Crystal record: Hf8C5N (C222)

This crystal was derived from Hf4N3 (I4/mmm) by replacing 83.3% of the N by C in an ordered pattern.

The geometry is from PBE (VASP, 520 eV cutoff) under symmetry constraints. Values from the machine-learned potential PET-OMat-S follow a separate relaxation.

Computing times, on virtual CPUs of a shared server
Method | k-points | One run
PBE (VASP) | 6×6×5 | 2.7 min on 6 CPUs
PET-OMat-S | n/a | under 1 s on 1 CPU
One run is the wall time to compute the 14-atom cell from scratch, at fixed geometry with those k-points, plus any analysis of its bands, orbitals and charges, which differs between methods.

The density of states is a broadened average over interpolated bands, and can be 20% or more from the value at the Fermi level itself. The formation energy's elemental references include diamond-cubic C.

The crystal is orthorhombic, C222 (No. 21), with a = 6.514 Å, b = 9.308 Å, c = 6.513 Å. Its sites are N 2b (0, 1/2, 0); C 2d (0, 0, 1/2), 2c (0, 1/2, 1/2), 2a (0, 0, 0), 4k (1/4, 1/4, 0.248); Hf 8l (0.250, 0.012, 0.250), 4g (0, 0.250, 0), 4h (0, 0.250, 1/2).

Formation energy (eV/atom): PBE gives −0.975, PET-OMat-S gives −0.988
Volume per atom (Å³): PBE gives 14.10, PET-OMat-S gives 14.10
Bulk modulus (GPa): PET-OMat-S gives 198
Density of states within 0.4 eV of E_F (states/eV per atom): PBE gives 0.36

It has no band gap in PBE, and the states at the Fermi level are mainly Hf d.

At 0 K, PET-OMat-S finds no imaginary vibration at the zone centre. Its PBE energy of mixing from Hf4N3 and Hf4C3 in the I4/mmm structure is −15 meV/atom.